Relaxed structures from a DFT study of In on Al's site in Al2O3 (R-3c)

They can include metastable forms and reference structures, such as a clean host or a free molecule. Learned potentials proposed many of the starting structures, and made any amorphous part.

A periodic cell (Al31InO48), relaxed in r2SCAN:
80
Lattice="-4.7595 -8.2436 0 -9.5189 0 0 -4.7595 -2.7479 -8.6638" pbc="T T T"
Al -9.527 -8.189 -8.452
Al -7.183 -4.153 -8.453
Al -11.85 -4.14 -8.452
Al -14.28 -8.242 -8.42
O -13.403 -9.599 -7.571
O -8.485 -9.427 -7.626
O -11.165 -8.367 -7.574
O -15.892 -8.323 -7.571
O -13.543 -6.804 -7.572
O -8.78 -6.732 -7.591
O -10.963 -5.515 -7.591
O -6.208 -5.482 -7.575
O -13.443 -4.424 -7.625
O -8.816 -4.233 -7.59
O -11.186 -2.631 -7.575
O -6.632 -2.631 -7.626
In -4.761 -2.746 -6.897
Al -11.892 -6.874 -6.739
Al -7.138 -6.858 -6.739
Al -9.529 -2.75 -6.739
Al -9.52 -5.495 -6.259
Al -16.619 -9.58 -6.241
Al -11.952 -9.6 -6.241
Al -14.268 -5.548 -6.241
O -14.993 -9.725 -5.4
O -12.64 -8.12 -5.401
O -7.869 -8.12 -5.405
O -15.206 -6.884 -5.4
O -10.441 -6.868 -5.416
O -12.619 -5.613 -5.404
O -7.871 -5.606 -5.416
O -10.249 -4.011 -5.416
O -8.073 -2.753 -5.404
O -10.325 -9.69 -5.339
O -5.486 -4.096 -5.34
O -12.75 -2.701 -5.34
Al -14.279 -8.242 -4.556
Al -9.526 -8.232 -4.564
Al -11.888 -4.121 -4.564
Al -7.146 -4.131 -4.564
Al -11.901 -6.864 -4.087
Al -7.144 -6.871 -4.087
Al -9.516 -2.747 -4.087
Al -4.76 -2.746 -4.099
O -8.798 -6.974 -3.254
O -11.164 -5.378 -3.255
O -8.599 -4.129 -3.254
O -10.993 -8.227 -3.223
O -6.217 -8.243 -3.24
O -13.552 -6.98 -3.24
O -6.417 -5.402 -3.223
O -3.828 -4.112 -3.247
O -11.15 -2.852 -3.222
O -6.409 -2.87 -3.247
O -8.791 -1.258 -3.24
O -4.044 -1.255 -3.247
Al -9.52 -5.494 -2.41
Al -4.747 -5.489 -2.417
Al -7.142 -1.386 -2.417
Al -2.391 -1.364 -2.417
Al -14.28 -8.242 -1.919
Al -9.532 -8.24 -1.937
Al -11.892 -4.111 -1.937
Al -7.136 -4.132 -1.938
O -12.64 -8.353 -1.051
O -7.89 -8.357 -1.117
O -10.248 -6.754 -1.087
O -5.485 -6.768 -1.052
O -12.813 -5.475 -1.117
O -8.066 -5.495 -1.087
O -10.246 -4.236 -1.087
O -5.486 -4.231 -1.087
O -7.857 -2.653 -1.118
O -3.113 -2.634 -1.088
O -10.435 -1.364 -1.051
O -5.682 -1.377 -1.087
Al -7.176 -6.871 -0.256
Al -11.884 -6.836 -0.255
Al -9.5 -2.777 -0.255
Al -4.76 -2.747 -0.241

A periodic cell (Al31InO48, charge +2), relaxed in r2SCAN:
80
Lattice="-4.7595 -8.2436 0 -9.5189 0 0 -4.7595 -2.7479 -8.6638" pbc="T T T"
Al -9.522 -8.178 -8.46
Al -7.212 -4.152 -8.488
Al -14.27 -8.203 -8.423
Al -11.715 -4.068 -8.437
O -11.061 -2.54 -7.661
O -13.418 -9.535 -7.557
O -8.452 -9.438 -7.643
O -11.158 -8.371 -7.56
O -15.882 -8.248 -7.608
O -8.752 -6.729 -7.608
O -13.538 -6.627 -7.565
O -10.945 -5.512 -7.589
O -6.114 -5.383 -7.558
O -8.814 -4.246 -7.606
O -6.774 -2.625 -7.643
O -12.974 -4 -6.952
In -4.949 -2.627 -7.019
Al -11.874 -6.865 -6.723
Al -7.123 -6.819 -6.737
Al -9.488 -2.751 -6.747
Al -16.536 -9.517 -6.386
Al -9.51 -5.515 -6.269
Al -12.005 -9.573 -6.226
Al -14.272 -5.547 -6.104
O -12.62 -3.066 -5.757
O -15.021 -9.742 -5.406
O -7.854 -8.177 -5.432
O -12.666 -8.131 -5.388
O -15.217 -6.897 -5.383
O -10.433 -6.895 -5.423
O -7.863 -5.63 -5.426
O -10.219 -4.047 -5.416
O -8.085 -2.751 -5.397
O -10.321 -9.732 -5.346
O -12.615 -5.696 -5.327
O -5.513 -4.054 -5.328
Al -9.509 -8.257 -4.598
Al -14.301 -8.268 -4.536
Al -11.815 -4.253 -4.526
Al -7.197 -4.156 -4.55
Al -11.912 -6.924 -4.064
Al -7.147 -6.895 -4.08
Al -9.528 -2.757 -4.099
Al -4.912 -2.792 -4.032
O -8.799 -7.009 -3.271
O -3.846 -4.111 -3.294
O -11.198 -2.869 -3.289
O -4.039 -1.331 -3.342
O -10.995 -8.267 -3.221
O -6.228 -8.265 -3.232
O -13.568 -7.007 -3.21
O -11.171 -5.419 -3.237
O -6.439 -5.406 -3.22
O -8.624 -4.131 -3.232
O -6.493 -2.875 -3.193
O -8.819 -1.277 -3.217
Al -2.429 -1.378 -2.467
Al -9.523 -5.524 -2.425
Al -4.772 -5.499 -2.425
Al -7.183 -1.371 -2.385
Al -9.545 -8.24 -1.957
Al -11.922 -4.126 -1.956
Al -14.295 -8.237 -1.912
Al -7.16 -4.113 -1.901
O -7.903 -8.371 -1.159
O -10.235 -6.742 -1.122
O -12.837 -5.473 -1.139
O -8.086 -5.461 -1.066
O -10.28 -4.252 -1.113
O -5.494 -4.228 -1.094
O -3.094 -2.639 -1.109
O -5.663 -1.392 -1.112
O -12.645 -8.361 -1.008
O -5.504 -6.781 -1.022
O -7.896 -2.592 -0.992
O -10.399 -1.345 -0.986
Al -7.214 -6.856 -0.278
Al -11.868 -6.813 -0.324
Al -9.582 -2.839 -0.33
Al -4.746 -2.762 -0.25

A periodic cell (Al31InO48, charge -2), relaxed in r2SCAN:
80
Lattice="-4.7595 -8.2436 0 -9.5189 0 0 -4.7595 -2.7479 -8.6638" pbc="T T T"
Al -14.276 -8.243 -8.439
Al -9.525 -8.188 -8.439
Al -7.185 -4.157 -8.439
Al -11.847 -4.143 -8.439
O -13.47 -9.556 -7.567
O -8.355 -9.188 -7.58
O -11.173 -8.364 -7.586
O -15.817 -8.284 -7.569
O -13.542 -6.886 -7.567
O -8.769 -6.697 -7.605
O -10.937 -5.544 -7.604
O -6.205 -5.496 -7.586
O -13.3 -4.659 -7.581
O -8.851 -4.244 -7.605
O -11.174 -2.626 -7.586
O -6.902 -2.643 -7.582
In -4.759 -2.746 -7.301
Al -11.914 -6.876 -6.751
Al -7.126 -6.883 -6.752
Al -9.513 -2.731 -6.752
Al -9.519 -5.495 -6.279
Al -16.662 -9.6 -6.238
Al -11.913 -9.63 -6.239
Al -14.261 -5.502 -6.237
O -15.012 -9.725 -5.389
O -12.63 -8.14 -5.388
O -7.847 -8.1 -5.374
O -15.193 -6.87 -5.389
O -10.43 -6.87 -5.425
O -12.609 -5.643 -5.375
O -7.872 -5.6 -5.426
O -10.254 -4.019 -5.426
O -8.099 -2.747 -5.375
O -10.336 -9.669 -5.319
O -5.496 -4.118 -5.318
O -12.723 -2.7 -5.316
Al -14.278 -8.244 -4.554
Al -9.522 -8.244 -4.581
Al -11.897 -4.118 -4.579
Al -7.136 -4.126 -4.58
Al -4.759 -2.748 -4.238
Al -11.899 -6.873 -4.094
Al -7.137 -6.87 -4.095
Al -9.52 -2.747 -4.094
O -8.8 -6.97 -3.264
O -11.154 -5.382 -3.264
O -8.602 -4.137 -3.265
O -3.828 -4.109 -3.263
O -6.403 -2.874 -3.263
O -4.046 -1.26 -3.263
O -10.989 -8.221 -3.221
O -6.213 -8.242 -3.236
O -13.55 -6.985 -3.237
O -6.426 -5.406 -3.223
O -11.141 -2.863 -3.222
O -8.794 -1.259 -3.236
Al -9.518 -5.497 -2.417
Al -4.744 -5.483 -2.43
Al -7.135 -1.395 -2.43
Al -2.398 -1.368 -2.43
Al -9.539 -8.247 -1.957
Al -11.892 -4.104 -1.958
Al -7.127 -4.137 -1.958
Al -14.279 -8.243 -1.865
O -7.901 -8.357 -1.159
O -12.804 -5.468 -1.159
O -7.853 -2.665 -1.16
O -12.59 -8.348 -1.087
O -10.25 -6.751 -1.104
O -5.515 -6.73 -1.088
O -8.065 -5.502 -1.105
O -10.24 -4.237 -1.106
O -5.482 -4.227 -1.094
O -3.119 -2.636 -1.094
O -10.454 -1.41 -1.088
O -5.678 -1.383 -1.094
Al -7.206 -6.887 -0.232
Al -11.88 -6.803 -0.232
Al -9.472 -2.798 -0.233
Al -4.76 -2.748 -0.246

A periodic cell (Al31InO48, charge -1, atomic moments summing to 0.8 μB), relaxed in r2SCAN:
80
Lattice="-4.7595 -8.2436 0 -9.5189 0 0 -4.7595 -2.7479 -8.6638" pbc="T T T"
Al -14.272 -8.243 -8.419
Al -9.518 -8.189 -8.438
Al -7.179 -4.155 -8.438
Al -11.841 -4.146 -8.439
O -13.435 -9.579 -7.56
O -8.408 -9.304 -7.591
O -11.162 -8.367 -7.573
O -15.847 -8.303 -7.561
O -13.535 -6.85 -7.561
O -8.767 -6.715 -7.592
O -10.945 -5.534 -7.59
O -6.201 -5.491 -7.574
O -13.362 -4.552 -7.592
O -8.829 -4.24 -7.591
O -11.175 -2.631 -7.572
O -6.768 -2.637 -7.592
In -4.755 -2.747 -7.096
Al -11.896 -6.881 -6.737
Al -7.124 -6.87 -6.737
Al -9.518 -2.743 -6.736
Al -9.514 -5.496 -6.263
Al -16.634 -9.586 -6.233
Al -11.928 -9.618 -6.235
Al -14.255 -5.529 -6.233
O -14.998 -9.727 -5.386
O -12.628 -8.135 -5.386
O -7.851 -8.109 -5.383
O -15.193 -6.876 -5.386
O -10.429 -6.872 -5.414
O -12.606 -5.632 -5.382
O -7.864 -5.604 -5.415
O -10.248 -4.017 -5.414
O -8.081 -2.751 -5.382
O -10.32 -9.687 -5.332
O -5.481 -4.102 -5.332
O -12.737 -2.703 -5.331
Al -9.518 -8.243 -4.57
Al -11.89 -4.119 -4.569
Al -7.131 -4.13 -4.57
Al -14.274 -8.244 -4.55
Al -4.753 -2.749 -4.17
Al -11.894 -6.87 -4.083
Al -7.134 -6.873 -4.084
Al -9.511 -2.75 -4.084
O -8.795 -6.974 -3.254
O -11.152 -5.38 -3.254
O -8.593 -4.137 -3.255
O -3.822 -4.11 -3.252
O -6.398 -2.876 -3.252
O -4.042 -1.26 -3.251
O -10.987 -8.228 -3.215
O -6.208 -8.245 -3.229
O -13.545 -6.986 -3.23
O -6.413 -5.408 -3.215
O -11.139 -2.856 -3.215
O -8.788 -1.26 -3.231
Al -9.513 -5.497 -2.406
Al -4.736 -5.487 -2.418
Al -7.134 -1.396 -2.418
Al -2.392 -1.366 -2.417
Al -14.273 -8.244 -1.887
Al -9.532 -8.245 -1.942
Al -11.885 -4.107 -1.943
Al -7.124 -4.138 -1.943
O -12.616 -8.354 -1.053
O -7.893 -8.359 -1.135
O -10.245 -6.754 -1.088
O -5.49 -6.756 -1.053
O -12.801 -5.47 -1.136
O -8.059 -5.504 -1.089
O -10.236 -4.236 -1.089
O -5.477 -4.233 -1.083
O -7.847 -2.663 -1.136
O -3.109 -2.635 -1.083
O -10.436 -1.383 -1.054
O -5.676 -1.382 -1.085
Al -7.185 -6.885 -0.236
Al -11.879 -6.82 -0.237
Al -9.477 -2.789 -0.238
Al -4.755 -2.749 -0.237

A periodic cell (Al31InO48, charge +1, atomic moments summing to 0.9 μB), relaxed in r2SCAN:
80
Lattice="-4.7595 -8.2436 0 -9.5189 0 0 -4.7595 -2.7479 -8.6638" pbc="T T T"
Al -9.528 -8.184 -8.454
Al -7.188 -4.153 -8.455
Al -11.836 -4.141 -8.459
Al -14.283 -8.247 -8.441
O -13.399 -9.595 -7.568
O -8.484 -9.432 -7.623
O -11.162 -8.369 -7.572
O -15.893 -8.315 -7.575
O -13.537 -6.798 -7.563
O -8.781 -6.732 -7.589
O -10.962 -5.513 -7.591
O -6.202 -5.48 -7.573
O -13.442 -4.432 -7.624
O -8.816 -4.232 -7.591
O -11.188 -2.628 -7.574
O -6.626 -2.63 -7.621
In -4.759 -2.75 -6.879
Al -11.875 -6.872 -6.733
Al -7.144 -6.853 -6.737
Al -9.532 -2.755 -6.734
Al -9.519 -5.493 -6.258
Al -16.608 -9.574 -6.243
Al -11.963 -9.596 -6.245
Al -14.276 -5.562 -6.229
O -14.991 -9.725 -5.403
O -12.642 -8.117 -5.401
O -7.87 -8.123 -5.408
O -15.211 -6.889 -5.399
O -10.441 -6.868 -5.415
O -12.623 -5.613 -5.409
O -7.869 -5.605 -5.418
O -10.25 -4.011 -5.416
O -8.072 -2.75 -5.407
O -10.326 -9.692 -5.337
O -5.482 -4.097 -5.336
O -12.752 -2.701 -5.336
Al -14.282 -8.244 -4.552
Al -9.516 -8.221 -4.56
Al -11.882 -4.133 -4.56
Al -7.158 -4.129 -4.56
Al -11.904 -6.866 -4.082
Al -7.142 -6.873 -4.084
Al -9.517 -2.746 -4.088
Al -4.759 -2.749 -4.069
O -8.796 -6.975 -3.254
O -11.166 -5.38 -3.255
O -8.598 -4.126 -3.255
O -10.993 -8.234 -3.228
O -6.217 -8.243 -3.24
O -13.553 -6.982 -3.239
O -6.415 -5.399 -3.226
O -3.827 -4.116 -3.248
O -11.156 -2.85 -3.227
O -6.411 -2.87 -3.25
O -8.793 -1.259 -3.24
O -4.043 -1.253 -3.247
Al -9.52 -5.494 -2.422
Al -4.747 -5.491 -2.416
Al -7.146 -1.389 -2.42
Al -2.392 -1.36 -2.417
Al -14.282 -8.242 -1.924
Al -9.53 -8.241 -1.935
Al -11.897 -4.114 -1.935
Al -7.136 -4.13 -1.934
O -12.642 -8.358 -1.05
O -7.889 -8.353 -1.112
O -10.249 -6.754 -1.09
O -5.482 -6.769 -1.051
O -12.814 -5.478 -1.115
O -8.068 -5.493 -1.087
O -10.246 -4.234 -1.092
O -5.487 -4.231 -1.089
O -7.863 -2.653 -1.114
O -3.112 -2.634 -1.089
O -10.439 -1.358 -1.05
O -5.683 -1.379 -1.091
Al -7.166 -6.865 -0.267
Al -11.885 -6.841 -0.267
Al -9.516 -2.767 -0.28
Al -4.759 -2.748 -0.245

A periodic cell (Al75InO114), relaxed in r2SCAN:
190
Lattice="7.1392 9.6176 4.3319 11.8987 -1.3739 -4.3319 -4.7595 10.9915 -4.3319" pbc="T T T"
O 7.975 7.938 -7.626
O 5.267 9.734 -7.626
O 8.176 11.181 -7.626
In 7.139 9.617 -6.896
Al 7.148 6.813 -6.24
Al 4.706 11.012 -6.24
Al 9.563 11.027 -6.24
O 8.794 4.226 -5.409
O 6.211 5.472 -5.409
O 10.98 5.496 -5.419
O 8.8 6.748 -5.407
O 4.026 6.752 -5.413
O 1.65 8.352 -5.419
O 11.177 8.354 -5.413
O 3.824 9.613 -5.407
O 1.643 10.88 -5.409
O 11.193 10.887 -5.409
O 4.013 12.494 -5.409
O 8.793 12.49 -5.407
O 6.214 13.746 -5.413
O 10.981 13.746 -5.409
O 8.788 15.004 -5.419
O 6.413 8.269 -5.335
O 8.67 9.663 -5.335
O 6.334 10.921 -5.335
Al 7.142 4.114 -4.566
Al 11.903 4.14 -4.576
Al 0.014 8.231 -4.576
Al 4.751 8.232 -4.557
Al 9.533 8.242 -4.557
Al 2.372 12.366 -4.566
Al 7.133 12.379 -4.557
Al 11.904 12.372 -4.566
Al 9.501 16.482 -4.576
Al 11.89 1.433 -4.12
Al 4.759 5.489 -4.088
Al 9.517 5.495 -4.09
Al -2.325 9.596 -4.12
Al 2.38 9.619 -4.09
Al 7.139 9.617 -4.084
Al 11.905 9.62 -4.088
Al 4.754 13.743 -4.088
Al 9.52 13.738 -4.09
Al 11.852 17.824 -4.12
O 12.631 2.89 -3.256
O 10.441 4.124 -3.251
O 3.108 5.385 -3.251
O 12.627 5.394 -3.254
O 0.738 6.976 -3.254
O -1.433 8.225 -3.256
O 12.82 8.243 -3.251
O 0.731 9.505 -3.251
O 5.49 15.224 -3.251
O 10.246 15.223 -3.251
O 8.052 16.482 -3.254
O 10.219 17.737 -3.257
O 8.009 0.032 -3.24
O 10.247 1.256 -3.243
O 7.866 2.863 -3.248
O 5.682 4.119 -3.246
O 7.866 5.386 -3.247
O 5.477 6.966 -3.229
O 10.25 6.979 -3.248
O 3.299 8.243 -3.248
O 8.069 8.246 -3.233
O 5.487 9.498 -3.233
O 10.266 9.503 -3.229
O -1.656 11.106 -3.243
O 3.112 11.103 -3.247
O 7.862 11.108 -3.233
O 12.63 11.105 -3.246
O 0.926 12.365 -3.248
O 5.675 12.383 -3.228
O 10.44 12.363 -3.247
O 3.106 13.629 -3.246
O 7.869 13.63 -3.248
O 12.625 13.624 -3.248
O -1.597 13.657 -3.24
O 15.006 15.163 -3.24
O 12.826 16.49 -3.243
Al 4.756 2.753 -2.405
Al 9.518 2.752 -2.405
Al 14.283 2.758 -2.41
Al -2.374 6.86 -2.41
Al 2.382 6.871 -2.407
Al 7.138 6.871 -2.404
Al 11.896 6.871 -2.407
Al 0.004 10.99 -2.405
Al 4.762 10.992 -2.404
Al 9.518 10.989 -2.404
Al 14.276 10.986 -2.405
Al 2.386 15.113 -2.405
Al 7.139 15.11 -2.407
Al 11.895 15.11 -2.405
Al 9.508 19.234 -2.41
Al 4.759 0.004 -1.93
Al 2.385 4.135 -1.937
Al 7.138 4.125 -1.922
Al 11.897 4.126 -1.928
Al 0.005 8.243 -1.928
Al 4.762 8.244 -1.919
Al 9.517 8.246 -1.919
Al 14.264 8.242 -1.937
Al 2.383 12.364 -1.922
Al 7.138 12.363 -1.919
Al 11.896 12.363 -1.922
Al 16.655 12.363 -1.93
Al 0.004 16.485 -1.93
Al 4.768 16.475 -1.937
Al 9.516 16.483 -1.929
O 4.036 1.49 -1.084
O 1.465 2.773 -1.116
O 6.218 2.751 -1.08
O -0.73 4.021 -1.087
O 4.034 4.018 -1.088
O 8.789 4.015 -1.084
O 1.652 5.615 -1.088
O 6.412 5.609 -1.078
O 11.167 5.607 -1.088
O 15.92 5.601 -1.087
O 3.837 6.872 -1.08
O 8.598 6.871 -1.08
O 13.349 6.867 -1.088
O 1.652 8.134 -1.088
O 6.411 8.132 -1.076
O 11.167 8.13 -1.08
O 15.904 8.126 -1.116
O 4.032 9.727 -1.08
O 8.79 9.73 -1.076
O 13.54 9.728 -1.088
O 1.463 10.989 -1.085
O 6.216 10.99 -1.076
O 10.974 10.992 -1.078
O 15.729 10.994 -1.084
O 4.032 12.251 -1.078
O 8.788 12.254 -1.079
O 13.546 12.253 -1.08
O 1.653 13.848 -1.08
O 6.413 13.849 -1.08
O 11.166 13.847 -1.084
O 3.842 15.106 -1.088
O 8.598 15.111 -1.088
O 1.652 16.368 -1.084
O 6.416 16.37 -1.088
O 4.049 17.954 -1.116
O 6.227 19.23 -1.087
Al 2.399 1.408 -0.255
Al 16.619 9.617 -0.255
Al 2.4 17.827 -0.255
Al 4.76 5.5 -0.242
Al 9.519 5.497 -0.245
Al 2.381 9.617 -0.245
Al 7.139 9.617 -0.24
Al 11.894 9.616 -0.242
Al 4.763 13.736 -0.242
Al 9.517 13.738 -0.245
Al 4.781 2.761 0.242
Al 2.38 6.872 0.236
Al 7.142 6.869 0.242
Al 11.897 6.869 0.236
Al 4.757 10.989 0.242
Al 9.518 10.994 0.242
Al 14.256 11.003 0.242
Al 2.381 15.088 0.241
Al 7.141 15.111 0.236
O 5.5 4.244 1.082
O 3.306 5.502 1.082
O 8.063 5.492 1.079
O 5.492 6.765 1.088
O 10.252 6.756 1.073
O 3.105 8.352 1.073
O 7.866 8.357 1.088
O 12.62 8.355 1.082
O 5.684 9.618 1.088
O 10.433 9.617 1.088
O 3.104 10.88 1.079
O 7.867 10.877 1.088
O 12.612 10.885 1.082
O 5.492 12.47 1.088
O 10.25 12.48 1.079
O 3.305 13.724 1.082
O 8.061 13.744 1.073
O 5.492 14.995 1.082
Al 4.752 8.25 1.916
Al 9.517 8.234 1.916
Al 7.148 12.368 1.916
Al 7.139 9.617 2.409
O 6.221 8.247 3.274
O 8.785 9.507 3.274
O 6.412 11.098 3.274

A periodic cell (Al75InO114, charge -2), relaxed in r2SCAN:
190
Lattice="7.1392 9.6176 4.3319 11.8987 -1.3739 -4.3319 -4.7595 10.9915 -4.3319" pbc="T T T"
O 8.119 7.677 -7.583
O 4.97 9.739 -7.583
O 8.329 11.436 -7.583
In 7.139 9.618 -7.285
Al 7.148 6.87 -6.226
Al 4.755 10.984 -6.226
Al 9.514 10.999 -6.226
O 8.799 4.212 -5.401
O 6.207 5.479 -5.411
O 10.985 5.493 -5.423
O 8.808 6.721 -5.376
O 4.019 6.754 -5.414
O 1.645 8.349 -5.423
O 11.18 8.347 -5.414
O 3.797 9.62 -5.376
O 1.629 10.883 -5.401
O 11.189 10.879 -5.41
O 4.022 12.494 -5.41
O 8.813 12.511 -5.376
O 6.219 13.751 -5.414
O 10.99 13.757 -5.401
O 8.788 15.01 -5.423
O 6.4 8.249 -5.301
O 8.694 9.661 -5.301
O 6.324 10.942 -5.301
Al 7.144 4.13 -4.577
Al 11.904 4.148 -4.578
Al 0.021 8.226 -4.578
Al 4.76 8.239 -4.56
Al 9.523 8.246 -4.56
Al 2.385 12.357 -4.577
Al 7.135 12.367 -4.56
Al 11.889 12.365 -4.577
Al 9.494 16.478 -4.578
Al 7.139 9.617 -4.214
Al 11.891 1.438 -4.101
Al 4.761 5.497 -4.094
Al 9.519 5.497 -4.095
Al -2.32 9.592 -4.101
Al 2.382 9.617 -4.095
Al 11.897 9.617 -4.094
Al 4.761 13.738 -4.094
Al 9.518 13.738 -4.095
Al 11.847 17.822 -4.102
O 10.233 1.269 -3.252
O 7.859 2.885 -3.254
O 12.626 2.94 -3.266
O 5.679 4.123 -3.252
O 3.108 5.386 -3.258
O 12.628 5.415 -3.26
O 0.756 6.966 -3.26
O -1.387 8.204 -3.266
O 12.82 8.243 -3.257
O -1.637 11.113 -3.252
O 12.628 11.1 -3.252
O 0.949 12.361 -3.254
O 3.111 13.629 -3.252
O 12.61 13.607 -3.254
O 5.49 15.224 -3.257
O 8.035 16.472 -3.26
O 12.822 16.471 -3.252
O 10.179 17.708 -3.266
O 7.913 0.115 -3.223
O 10.434 4.132 -3.247
O 7.864 5.394 -3.245
O 5.465 6.955 -3.207
O 10.253 6.978 -3.244
O 3.297 8.241 -3.244
O 8.072 8.25 -3.233
O 0.742 9.507 -3.247
O 5.488 9.493 -3.233
O 10.283 9.498 -3.207
O 3.119 11.102 -3.245
O 7.858 11.109 -3.233
O 5.671 12.4 -3.207
O 10.435 12.357 -3.245
O 7.868 13.634 -3.244
O -1.477 13.699 -3.223
O 14.982 15.038 -3.223
O 10.243 15.213 -3.247
Al 9.513 2.748 -2.409
Al 14.288 2.728 -2.426
Al 4.75 2.76 -2.41
Al -2.402 6.871 -2.426
Al 2.389 6.873 -2.409
Al 7.138 6.889 -2.414
Al 11.891 6.876 -2.409
Al 0.003 10.997 -2.409
Al 4.777 10.983 -2.414
Al 9.503 10.98 -2.414
Al 14.273 10.977 -2.41
Al 2.396 15.115 -2.41
Al 7.138 15.104 -2.41
Al 11.902 15.108 -2.409
Al 9.532 19.253 -2.426
Al 4.757 0.004 -1.93
Al 2.39 4.14 -1.948
Al 7.142 4.136 -1.934
Al 11.901 4.128 -1.936
Al 0.005 8.238 -1.936
Al 4.769 8.248 -1.928
Al 9.511 8.249 -1.928
Al 14.258 8.243 -1.948
Al 2.391 12.355 -1.934
Al 7.139 12.355 -1.928
Al 11.885 12.36 -1.934
Al 16.656 12.361 -1.93
Al 0.005 16.488 -1.93
Al 4.771 16.47 -1.948
Al 9.512 16.486 -1.936
O 1.474 2.783 -1.152
O 15.89 8.129 -1.152
O 4.053 17.941 -1.152
O 4.049 1.503 -1.092
O 6.231 2.754 -1.088
O -0.727 4.033 -1.087
O 4.048 4.032 -1.107
O 8.79 4.017 -1.088
O 1.659 5.619 -1.094
O 6.417 5.613 -1.082
O 11.168 5.607 -1.093
O 15.909 5.597 -1.087
O 3.838 6.875 -1.081
O 8.599 6.873 -1.08
O 13.343 6.871 -1.094
O 1.652 8.134 -1.093
O 6.412 8.133 -1.069
O 11.165 8.129 -1.081
O 4.033 9.726 -1.08
O 8.788 9.73 -1.069
O 13.523 9.733 -1.107
O 1.464 10.988 -1.088
O 6.218 10.989 -1.069
O 10.969 10.994 -1.082
O 15.712 10.999 -1.092
O 4.033 12.245 -1.082
O 8.787 12.254 -1.08
O 13.537 12.263 -1.088
O 1.65 13.835 -1.088
O 6.416 13.848 -1.081
O 11.165 13.847 -1.088
O 3.848 15.088 -1.107
O 8.599 15.111 -1.093
O 1.657 16.351 -1.092
O 6.416 16.363 -1.093
O 6.236 19.222 -1.088
Al 9.521 5.499 -0.252
Al 2.382 9.614 -0.252
Al 9.515 13.74 -0.252
Al 2.422 1.45 -0.229
Al 4.765 5.506 -0.244
Al 7.139 9.617 -0.217
Al 11.887 9.616 -0.244
Al 16.572 9.615 -0.229
Al 4.767 13.729 -0.244
Al 2.425 17.787 -0.229
Al 4.825 2.77 0.235
Al 2.381 6.869 0.235
Al 7.142 6.873 0.241
Al 11.899 6.871 0.234
Al 4.761 10.988 0.241
Al 9.515 10.992 0.241
Al 14.227 11.037 0.235
Al 2.367 15.045 0.235
Al 7.139 15.112 0.235
O 5.527 4.259 1.07
O 3.309 5.501 1.078
O 8.068 5.49 1.066
O 5.486 6.764 1.08
O 10.257 6.755 1.063
O 3.102 8.349 1.063
O 7.865 8.355 1.09
O 12.62 8.358 1.078
O 5.684 9.62 1.09
O 10.437 9.612 1.081
O 3.1 10.877 1.066
O 7.87 10.877 1.09
O 12.586 10.9 1.07
O 5.495 12.476 1.08
O 10.25 12.486 1.066
O 3.306 13.693 1.07
O 8.059 13.749 1.063
O 5.49 14.993 1.078
Al 9.516 8.232 1.92
Al 4.752 8.252 1.92
Al 7.151 12.368 1.92
Al 7.139 9.617 2.474
O 6.205 8.201 3.247
O 8.833 9.517 3.247
O 6.38 11.135 3.247
